Computed properties of NaHgI3 (C2/m)

The starting structure is a calculated one from the Alexandria database (agm003708495).

How was it computed?
We optimised the atoms and lattice with plane-wave r2SCAN in our DFT code, keeping the symmetry. We then ran the hybrid HSE06 (VASP) on the result. For comparison we relaxed it with PBEsol (our DFT code).

Computing times, on virtual CPUs of a shared Intel Xeon server
Method | k-points | One run
r2SCAN (our DFT code) | 5×3×5 | 3.9 min on 1 CPU
PBEsol (our DFT code) | 5×3×5 | 2 min on 1 CPU
LMBJ (VASP) | 5×3×5 | not given
r2SCAN+SOC (our DFT code) | 5×3×5 | 2.1 min on 6 CPUs
PBE0-1/3 (our DFT code) | 3×2×3 | 2.6 min on 2 CPUs
HSE06 (VASP) | 3×2×3 | not given
One run is the wall time to compute the 10-atom cell from scratch, at fixed geometry with those k-points, plus any analysis of its bands, orbitals and charges, which differs between methods.

Spin-orbit coupling is left out of the properties listed below, though the crystal holds Hg and I. The formation energy's elemental references include the I2 molecule.

What does the calculation predict?
Method | Band gap (eV) | Formation energy (eV/atom) | Volume per atom (Å³) | Bulk modulus (GPa)
r2SCAN | 1.90 | −0.931 | 40.60 | n/a
HSE06 | 2.45 | n/a | n/a | n/a
PBEsol | 1.51 | −0.843 | 39.20 | 12

In r2SCAN the gap is direct; the valence edge is mainly I p; the conduction edge is mainly Hg s and I p. PBE0-1/3 typically makes a semiconductor's gap 1.1 eV too wide. The hybrid PBE0-1/3 in our DFT code disagrees on the band gap, giving 3.70 eV. Local-orbital PBEsol in the program CP2K has no result, as its relaxation didn't settle in 14 steps.

What is known of its stability?
At 0 K, r2SCAN finds a vibration that is very soft or unstable.

Where are the atoms?
The crystal is monoclinic (C2/m). Its primitive cell in POSCAR format:
NaHgI3
1.0
0 4.644 0
-1.8941 0 8.8611
9.8899 -2.322 -0.1132
Na I Hg
2 6 2
Direct
0.157 0.3206 0.314
0.843 0.6794 0.686
0.0105 0.7545 0.021
0.9895 0.2455 0.979
0.3213 0.899 0.6425
0.6787 0.101 0.3575
0.3289 0.4297 0.6577
0.6711 0.5703 0.3423
0.3993 0.1907 0.7985
0.6007 0.8093 0.2015